Relaxed structures: HfNiGa

A uniaxial stress strained HfNiGa along [0001]. Positive strain is tensile. The atoms and the rest of the lattice relaxed, so that the only stress is the imposed one.

HfNiGa (P-62m), +1% uniaxial strain along [0001], relaxed in r2SCAN (VASP):
{"group": "P-62m", "cell": {"a": 6.793, "c": 3.408}, "sites": [["Ga", "3f", 0, 0.2599, 0], ["Hf", "3g", 0, 0.5968, 0.5], ["Ni", "1b", 0, 0, 0.5], ["Ni", "2c", "1/3", "2/3", 0]]}

HfNiGa (P-62m), +1% uniaxial strain along [0001], relaxed in PBEsol (VASP):
{"group": "P-62m", "cell": {"a": 6.759, "c": 3.396}, "sites": [["Ga", "3f", 0, 0.2602, 0], ["Hf", "3g", 0, 0.5966, 0.5], ["Ni", "1b", 0, 0, 0.5], ["Ni", "2c", "1/3", "2/3", 0]]}

HfNiGa (P-62m), +2% uniaxial strain along [0001], relaxed in r2SCAN (VASP):
{"group": "P-62m", "cell": {"a": 6.766, "c": 3.442}, "sites": [["Ga", "3f", 0, 0.2589, 0], ["Hf", "3g", 0, 0.5953, 0.5], ["Ni", "1b", 0, 0, 0.5], ["Ni", "2c", "1/3", "2/3", 0]]}

HfNiGa (P-62m), +2% uniaxial strain along [0001], relaxed in PBEsol (VASP):
{"group": "P-62m", "cell": {"a": 6.732, "c": 3.43}, "sites": [["Ga", "3f", 0, 0.2591, 0], ["Hf", "3g", 0, 0.5951, 0.5], ["Ni", "1b", 0, 0, 0.5], ["Ni", "2c", "1/3", "2/3", 0]]}

HfNiGa (P-62m), +3% uniaxial strain along [0001], relaxed in r2SCAN (VASP):
{"group": "P-62m", "cell": {"a": 6.735, "c": 3.476}, "sites": [["Ga", "3f", 0, 0.2577, 0], ["Hf", "3g", 0, 0.5936, 0.5], ["Ni", "1b", 0, 0, 0.5], ["Ni", "2c", "1/3", "2/3", 0]]}

HfNiGa (P-62m), +3% uniaxial strain along [0001], relaxed in PBEsol (VASP):
{"group": "P-62m", "cell": {"a": 6.699, "c": 3.464}, "sites": [["Ga", "3f", 0, 0.2578, 0], ["Hf", "3g", 0, 0.5935, 0.5], ["Ni", "1b", 0, 0, 0.5], ["Ni", "2c", "1/3", "2/3", 0]]}

HfNiGa (P-62m), +3% uniaxial strain along [0001], other dimensions held, relaxed in r2SCAN (VASP):
{"group": "P-62m", "cell": {"a": 6.816, "c": 3.476}, "sites": [["Ga", "3f", 0, 0.2588, 0], ["Hf", "3g", 0, 0.5951, 0.5], ["Ni", "1b", 0, 0, 0.5], ["Ni", "2c", "1/3", "2/3", 0]]}

HfNiGa (P-62m), +3% uniaxial strain along [0001], other dimensions held, relaxed in PBEsol (VASP):
{"group": "P-62m", "cell": {"a": 6.784, "c": 3.464}, "sites": [["Ga", "3f", 0, 0.2591, 0], ["Hf", "3g", 0, 0.595, 0.5], ["Ni", "1b", 0, 0, 0.5], ["Ni", "2c", "1/3", "2/3", 0]]}
